Relaxed structures: K2AuCoO4

In K2AuCoO4, every Au atom was replaced by Ga, Y or In. Each began in the structure of K2AuCoO4, and the atoms and the lattice relaxed within its symmetry.

K2GaCoO4 (started in Pm), spin-polarized, relaxed in PBEsol:
{"group": "Amm2", "cell": {"a": 5.507, "b": 4.258, "c": 11.892}, "sites": [["Co", "2a", 0, 0, 0.2839], ["Ga", "2b", 0.5, 0, 0.2901], ["K", "2a", 0, 0, 0.9906], ["K", "2b", 0.5, 0, 0.579], ["O", "4c", 0.2363, 0, 0.3908], ["O", "4c", 0.2452, 0, 0.1819]]}

K2GaCoO4 (started in Pm), spin-polarized, relaxed in r2SCAN:
{"group": "Amm2", "cell": {"a": 5.506, "b": 4.179, "c": 12.059}, "sites": [["Co", "2a", 0, 0, 0.2838], ["Ga", "2b", 0.5, 0, 0.2898], ["K", "2a", 0, 0, 0.9934], ["K", "2b", 0.5, 0, 0.5771], ["O", "4c", 0.2387, 0, 0.3894], ["O", "4c", 0.2474, 0, 0.1831]]}

K2YCoO4 (Pm), spin-polarized, relaxed in PBEsol:
{"group": "Pm", "cell": {"a": 3.409, "b": 5.502, "c": 6.242, "beta": 94.31}, "sites": [["Co", "1a", 0.3518, 0, 0.5534], ["K", "1a", 0.014, 0, 0.0121], ["K", "1b", 0.5918, 0.5, 0.1422], ["O", "2c", 0.1633, 0.2388, 0.3727], ["O", "2c", 0.4955, 0.2488, 0.7524], ["Y", "1b", 0.0139, 0.5, 0.6204]]}

K2YCoO4 (Pm), spin-polarized, relaxed in r2SCAN:
{"group": "Pm", "cell": {"a": 3.409, "b": 5.649, "c": 6.277, "beta": 92.44}, "sites": [["Co", "1a", 0.3603, 0, 0.5378], ["K", "1a", 0.0088, 0, 0.0103], ["K", "1b", 0.5929, 0.5, 0.1447], ["O", "2c", 0.1399, 0.2418, 0.3735], ["O", "2c", 0.5106, 0.2523, 0.7539], ["Y", "1b", 0.0262, 0.5, 0.6307]]}

K2InCoO4 (Cm), spin-polarized, relaxed in PBEsol:
{"group": "Cm", "cell": {"a": 8.321, "b": 11.697, "c": 6.423, "beta": 108.89}, "sites": [["Co", "2a", 0.3579, 0.5, 0.4317], ["Co", "2a", 0.3579, 0, 0.4316], ["In", "4b", 0.3543, 0.25, 0.417], ["K", "2a", 0.0028, 0, 0.0112], ["K", "2a", 0.0028, 0.5, 0.0112], ["K", "4b", 0.2141, 0.2499, 0.8568], ["O", "4b", 0.3035, 0.3921, 0.2141], ["O", "4b", 0.3036, 0.1079, 0.2141], ["O", "4b", 0.4096, 0.1131, 0.6383], ["O", "4b", 0.4096, 0.3869, 0.6384]]}

K2InCoO4 (Cm), spin-polarized, relaxed in r2SCAN:
{"group": "Cm", "cell": {"a": 8.182, "b": 11.688, "c": 6.491, "beta": 108.37}, "sites": [["Co", "2a", 0.3579, 0.5, 0.432], ["Co", "2a", 0.3581, 0, 0.4319], ["In", "4b", 0.3544, 0.25, 0.4178], ["K", "2a", 0.0015, 0, 0.0061], ["K", "2a", 0.0016, 0.5, 0.006], ["K", "4b", 0.2148, 0.25, 0.8592], ["O", "4b", 0.3041, 0.3907, 0.2164], ["O", "4b", 0.3042, 0.1093, 0.2163], ["O", "4b", 0.4092, 0.3855, 0.6369], ["O", "4b", 0.4092, 0.1145, 0.6369]]}

K2GaCoO4 (Pm), held on the lattice of K2AuCoO4, spin-polarized, relaxed in HSE06:
{"group": "Pm", "cell": {"a": 4.438, "b": 5.717, "c": 6.328, "beta": 110.51}, "sites": [["Co", "1a", 0.2842, 0, 0.5684], ["Ga", "1b", 0.2894, 0.5, 0.5788], ["K", "1a", 0.9932, 0, 0.9864], ["K", "1b", 0.5772, 0.5, 0.1544], ["O", "2c", 0.1834, 0.2476, 0.3668], ["O", "2c", 0.3892, 0.2391, 0.7784]]}

K2GaCoO4 (started in Pm), held on the lattice of K2AuCoO4, spin-polarized, relaxed in PBEsol:
{"group": "Amm2", "cell": {"a": 5.732, "b": 4.422, "c": 11.608}, "sites": [["Co", "2a", 0, 0, 0.284], ["Ga", "2b", 0.5, 0, 0.2902], ["K", "2a", 0, 0, 0.9894], ["K", "2b", 0.5, 0, 0.5797], ["O", "4c", 0.235, 0, 0.3915], ["O", "4c", 0.2445, 0, 0.1815]]}

K2GaCoO4 (Pm), held on the lattice of K2AuCoO4, spin-polarized, relaxed in r2SCAN:
{"group": "Pm", "cell": {"a": 4.31, "b": 5.745, "c": 6.287, "beta": 110.02}, "sites": [["Co", "1a", 0.2838, 0, 0.5675], ["Ga", "1b", 0.29, 0.5, 0.5801], ["K", "1a", 0.9927, 0, 0.9856], ["K", "1b", 0.5775, 0.5, 0.1548], ["O", "2c", 0.1829, 0.2474, 0.3659], ["O", "2c", 0.3897, 0.2379, 0.7793]]}
